Relaxed structures: Cu2NiSn

A uniaxial stress strained Cu2NiSn along [010]. Positive strain is tensile. Indices refer to the conventional cell of the ordered crystal (Amm2). On the hexagonal axes of the simpler crystal in which Ni and Cu aren't told apart, [010] is of the type <11-20>. The atoms and the rest of the lattice relaxed, so that the only stress is the imposed one.

Cu2NiSn (Amm2), -2.4% uniaxial strain along [010], relaxed in PBEsol (VASP):
{"group": "Amm2", "cell": {"a": 4.279, "b": 5.302, "c": 9.304}, "sites": [["Cu", "2a", 0, 0, 0.8455], ["Cu", "2b", 0.5, 0, 0.1541], ["Cu", "4d", 0, 0.2351, 0.08], ["Ni", "4e", 0.5, 0.2463, 0.9178], ["Sn", "2a", 0, 0, 0.3372], ["Sn", "2b", 0.5, 0, 0.6677]]}

Cu2NiSn (Amm2), -1.2% uniaxial strain along [010], relaxed in PBEsol (VASP):
{"group": "Amm2", "cell": {"a": 4.265, "b": 5.368, "c": 9.259}, "sites": [["Cu", "2a", 0, 0, 0.8452], ["Cu", "2b", 0.5, 0, 0.1542], ["Cu", "4d", 0, 0.2332, 0.0804], ["Ni", "4e", 0.5, 0.2461, 0.9173], ["Sn", "2a", 0, 0, 0.3383], ["Sn", "2b", 0.5, 0, 0.6668]]}

Cu2NiSn (Amm2), +1.2% uniaxial strain along [010], relaxed in PBEsol (VASP):
{"group": "Amm2", "cell": {"a": 4.237, "b": 5.498, "c": 9.165}, "sites": [["Cu", "2a", 0, 0, 0.8448], ["Cu", "2b", 0.5, 0, 0.154], ["Cu", "4d", 0, 0.2292, 0.0814], ["Ni", "4e", 0.5, 0.2457, 0.9164], ["Sn", "2a", 0, 0, 0.3406], ["Sn", "2b", 0.5, 0, 0.665]]}

Cu2NiSn (Amm2), +2.4% uniaxial strain along [010], relaxed in PBEsol (VASP):
{"group": "Amm2", "cell": {"a": 4.223, "b": 5.563, "c": 9.118}, "sites": [["Cu", "2a", 0, 0, 0.8448], ["Cu", "2b", 0.5, 0, 0.1538], ["Cu", "4d", 0, 0.2272, 0.082], ["Ni", "4e", 0.5, 0.2455, 0.9158], ["Sn", "2a", 0, 0, 0.3418], ["Sn", "2b", 0.5, 0, 0.664]]}

Cu2NiSn (Amm2), +2.4% uniaxial strain along [010], other dimensions held, relaxed in PBEsol (VASP):
{"group": "Amm2", "cell": {"a": 4.251, "b": 5.563, "c": 9.212}, "sites": [["Cu", "2a", 0, 0, 0.8452], ["Cu", "2b", 0.5, 0, 0.1535], ["Cu", "4d", 0, 0.2274, 0.0813], ["Ni", "4e", 0.5, 0.2459, 0.9164], ["Sn", "2a", 0, 0, 0.3412], ["Sn", "2b", 0.5, 0, 0.6648]]}
